Relaxed structures: Cd2SSe

In Cd2SSe, a fraction x of the Se atoms was replaced by Te. Every composition used one cell of 16 atoms with 4 of these sites, and the atoms and the lattice relaxed.

Cd2STe (P3m1), relaxed in PBE (VASP):
{"group": "P3m1", "cell": {"a": 4.434, "c": 7.276}, "sites": [["Cd", "1a", 0, 0, 0.4733], ["Cd", "1b", "1/3", "2/3", 0.0237], ["S", "1a", 0, 0, 0.1209], ["Te", "1b", "1/3", "2/3", 0.6303]]}
